Relaxed structures: CuSO4

One point defect at a time was put into CuSO4: Cu vacancy; O interstitial; Ar interstitial. The perfect cell has 24 atoms. Its lattice was held, and the atoms relaxed.

CuSO4 (P-42c), spin-polarized, relaxed in PBEsol:
{"group": "P-42c", "cell": {"a": 4.695, "c": 7.171}, "sites": [["Cu", "2e", 0, 0, 0], ["O", "8n", 0.1855, 0.3155, 0.3681], ["S", "2d", 0, 0.5, 0.25]]}

A neutral Cu vacancy in CuSO4 (P-42c), 24-atom cell, spin-polarized, relaxed in PBEsol:
{"group": "I-4", "cell": {"a": 6.64, "c": 14.342}, "sites": [["Cu", "2b", 0, 0, 0.5], ["Cu", "4e", 0, 0, 0.2122], ["O", "8g", 0.0174, 0.2412, 0.8798], ["O", "8g", 0.052, 0.7943, 0.6858], ["O", "8g", 0.0744, 0.7109, 0.1867], ["O", "8g", 0.1549, 0.2339, 0.4586], ["S", "8g", 0.2372, 0.7406, 0.6334]]}

A neutral O interstitial in CuSO4 (P-42c), 24-atom cell, spin-polarized, relaxed in PBEsol:
25
Lattice="-4.6952 4.6952 0 -4.6952 -4.6952 0 4.6952 0 7.1711" pbc="T T T"
Cu -4.447 -0.048 0.145
O -8.048 0.692 0.81
O -6.367 -1.08 0.967
O -1.342 -0.9 1.007
O -3.038 0.878 1.089
O -5.07 -1.191 1.544
S -7.34 -0.036 1.863
S -2.138 -0.034 1.882
O -6.382 0.817 2.579
O -1.279 0.843 2.735
O -3.444 3.787 2.692
O -3.01 -0.878 2.77
Cu -4.699 -0.029 3.115
Cu -0.204 -0.063 4.088
O -1.16 -1.752 4.32
O -3.999 1.311 4.416
O 0.753 1.614 4.397
O -0.748 3.476 5.07
S -0.143 -2.42 5.176
S 0.096 2.314 5.528
O 0.705 -1.249 5.658
O -0.781 -3.115 6.323
O -0.725 1.31 6.266
O 1.093 2.957 6.438
Cu -4.666 -0.128 6.708

A neutral Ar interstitial in CuSO4 (P-42c), 24-atom cell, spin-polarized, relaxed in PBEsol:
25
Lattice="-4.6952 4.6952 0 -4.6952 -4.6952 0 4.6952 0 7.1711" pbc="T T T"
Cu -0.105 -0.213 0.403
O -1.84 -0.926 0.726
O -7.786 0.534 0.743
O -3.445 0.93 0.744
O -6.012 -1.116 0.763
S -2.329 0.323 1.449
O -1.025 1.09 1.439
S -6.903 -0.307 1.619
O -3.099 3.482 2.43
O -6.103 0.552 2.524
Ar -3.654 -2.323 2.565
O -2.654 0.104 2.871
Cu -4.464 -0.089 3.611
Cu 0.756 -0.183 3.794
O -0.59 -1.481 4.299
O -0.858 3.105 4.528
O -3.76 1.307 4.718
O 0.665 1.177 5.117
S -0.09 -2.485 5.319
S -0.242 2.313 5.605
O -1.205 -3.26 5.832
O 0.682 -1.695 6.343
O -1.24 1.593 6.428
O 0.653 3.195 6.416
Cu -0.216 -0.061 6.713
